Crystal record: SnSi3C2Ge2 (Pm)

The starting structure is that of SiC (F-43m), with 1/4 of the Si replaced by Sn and 1/2 of the C replaced by Ge in one ordered arrangement.

The geometry is from PBE (420 eV cutoff) under symmetry constraints. Values from the machine-learned potential PET-OMAD-S follow a separate relaxation.

Computing times, on virtual CPUs of a shared Intel Xeon (Granite Rapids) server
Method | k-points | One run
PBE | 5×13×8 | 3 min on 1 CPU
PET-OMAD-S | n/a | under 1 s on 1 CPU
One run is the wall time to compute the 8-atom cell from scratch, at fixed geometry with those k-points, plus any analysis of its bands, orbitals and charges, which differs between methods.

A machine-learned potential finds that this structure, once disturbed, distorts and gains at least 16 meV per atom. The density of states is a broadened average over interpolated bands, and can be 20% or more from the value at the Fermi level itself. The formation energy's elemental references include diamond-cubic C. The k-mesh alone can make changes of about 3% in the density of states, so its trend here is hardly resolved.

The crystal is monoclinic (Pm). Its primitive cell in POSCAR format:
SnSi3C2Ge2
1.0
7.0854 0 -5.2067
0 3.0614 0
1.0685 0 5.2092
C Si Ge Sn
2 3 2 1
Direct
0.4978 0.5 0.0217
0.4725 0 0.5073
0.4063 0.5 0.6306
0.4196 0 0.133
0.7417 0.5 0.1862
0.1111 0 0.8601
0.0885 0.5 0.4355
0.7625 0 0.7256

Method | Formation energy (eV/atom) | Volume per atom (Å³) | Bulk modulus (GPa) | Density of states at E_F (states/eV per atom)
PBE | 0.207 | 16.25 | n/a | 0.26
PET-OMAD-S | 0.186 | 15.72 | 95 | n/a

It has no band gap in PBE.

At 0 K, PET-OMAD-S finds it unstable, with imaginary vibration in a supercell of 64 atoms (down to 163i cm⁻¹). In PBE it is unstable against its elements.